MgCd2Zn2O5 (Imm2)

MgCd2Zn2O5 was derived from MgCd2Zn2Te5 (Imm2; itself made from CdTe by substitution) by replacing Te by O.

How was it computed?
The geometry is from r2SCAN (500 eV cutoff) under symmetry constraints. Single-point runs followed with the hybrid HSE06.

Computing times, on virtual CPUs of a shared AMD EPYC server
Method | k-points | One run
r2SCAN | 8×8×8 | 2.3 min on 1 CPU
HSE06 | 5×5×5 | 66 s on 2 CPUs
One run is the wall time to compute the 10-atom cell from scratch, at fixed geometry with those k-points, plus any analysis of its bands, orbitals and charges, which differs between methods.

For the thermal conductivity, force constants were fitted to randomly displaced supercells, with k-meshes of their own, for the phonons' Boltzmann equation with three-phonon, four-phonon and isotope scattering. The crystal is perfect, ordered and at its 0 K volume, and conduction and scattering by electrons are left out. With r2SCAN or PBEsol, half of about 90 measured crystals came within a fifth and nine in ten within a factor of 2, not counting the softest and most anharmonic, for which no value is given. A random alloy can conduct several times less than an ordered one, and tens of times less if its masses differ widely. A learned potential lacks long-range dipole forces, and is typically 10 to 25% from DFT.

Where are the atoms?
The crystal is orthorhombic (Imm2). Its primitive cell in extended XYZ format, in Å:
10
Lattice="0 -3.3384 0 -3.345 0 0 1.6725 -1.6692 -12.0304" pbc="T T T"
Mg -1.673 -1.669 -7.079
Zn -1.673 -1.669 -12.029
Zn 0 -3.338 -4.952
Cd -1.673 -1.669 -2.473
Cd 0 -3.338 -9.554
O -1.673 -3.338 -3.883
O 0 -1.669 -6.025
O -1.673 -3.338 -8.141
O 0 -1.669 -10.964
O 0 -1.669 -1.066

What is known of its stability?
At 0 K, r2SCAN finds no imaginary vibration at the zone centre.

What does the calculation predict?
Property | r2SCAN | HSE06
Band gap (eV) | 0.81 | 1.88
Formation energy (eV/atom) | −1.665 | n/a
Volume per atom (Å³) | 13.43 | n/a
Mean lattice thermal conductivity at 300 K (W/(m K)) | 13.52 | n/a

In r2SCAN the gap is direct; the valence edge is mainly O p; the conduction edge is mainly Cd s, O s and Zn s.